Crystal record: CaOsS3 (Pnma)

CaOsS3 was modelled from CaRuO3 (I4/mcm; itself made from SrRuO3 by substitution) by replacing Ru by Os, then replacing O by S, then relaxing it anew from a structure of space group Pnma.

Method
The geometry is from PBE (VASP, 450 eV cutoff) under symmetry constraints. Values from the machine-learned potential MACE-MPA-0 follow a separate relaxation.

Computing times, on virtual CPUs of a shared server
Method | k-points | One run
PBE (VASP) | 5×4×5 | 2.7 min on 4 CPUs
MACE-MPA-0 | n/a | under 1 s on 1 CPU
One run is the wall time to compute the 20-atom cell from scratch, at fixed geometry with those k-points, plus any analysis of its bands, orbitals and charges, which differs between methods.

The density of states is a broadened average over interpolated bands, and can be 20% or more from the value at the Fermi level itself. The formation energy's elemental references include the S8 molecule.

Structure
The crystal is orthorhombic, Pnma (No. 62), with a = 6.609 Å, b = 9.082 Å, c = 6.226 Å. Its sites are S 8d (0.182, 0.553, 0.170), 4c (0.495, 1/4, 0.130); Ca 4c (0.111, 1/4, 0.949); Os 4b (0, 0, 1/2).

Stability
At 0 K, MACE-MPA-0 finds it unstable, with imaginary vibration at the zone centre (down to 48i cm⁻¹).

Properties
Method | Formation energy (eV/atom) | Volume per atom (Å³) | Bulk modulus (GPa) | Density of states within 0.4 eV of E_F (states/eV per atom)
PBE | −0.753 | 18.69 | n/a | 0.75
MACE-MPA-0 | −0.754 | 18.55 | 74 | n/a

It has no band gap in PBE, and the states at the Fermi level are mainly Os d and S p.